Relaxed structures: InGaSb2

One point defect at a time was put into InGaSb2: In vacancy; Ga-on-Sb antisite. The perfect cell has 32 atoms. Its lattice was held, and the atoms relaxed.

A neutral In vacancy in InGaSb2 (P-4m2), 32-atom cell, spin-polarized, relaxed in PBEsol (VASP):
{"group": "I-42m", "cell": {"a": 12.636, "c": 12.652}, "sites": [["Ga", "16j", 0.0041, 0.243, 0.7562], ["In", "2b", 0, 0, 0.5], ["In", "4c", 0, 0.5, 0], ["In", "8i", 0.241, 0.241, 0.9943], ["Sb", "8i", 0.1008, 0.1008, 0.8858], ["Sb", "8i", 0.1277, 0.1277, 0.3663], ["Sb", "16j", 0.1269, 0.3727, 0.1353]]}

A neutral Ga-on-Sb antisite in InGaSb2 (P-4m2), 32-atom cell, relaxed in PBEsol (VASP):
{"group": "Fmm2", "cell": {"a": 17.87, "b": 17.87, "c": 12.652}, "sites": [["Ga", "4a", 0, 0, 0.2354], ["Ga", "8d", 0.1185, 0, 0.1332], ["Ga", "8d", 0.125, 0, 0.6237], ["Ga", "16e", 0.1239, 0.2491, 0.1251], ["In", "8c", 0, 0.114, 0.3669], ["In", "8c", 0, 0.1254, 0.8765], ["In", "16e", 0.2492, 0.1245, 0.3752], ["Sb", "4a", 0, 0, 0.7417], ["Sb", "8b", 0.25, 0.25, 0.2412], ["Sb", "8c", 0, 0.2473, 0.2441], ["Sb", "8d", 0.2488, 0, 0.2404], ["Sb", "16e", 0.1229, 0.125, 0.5072], ["Sb", "16e", 0.1252, 0.1236, 0.0102]]}
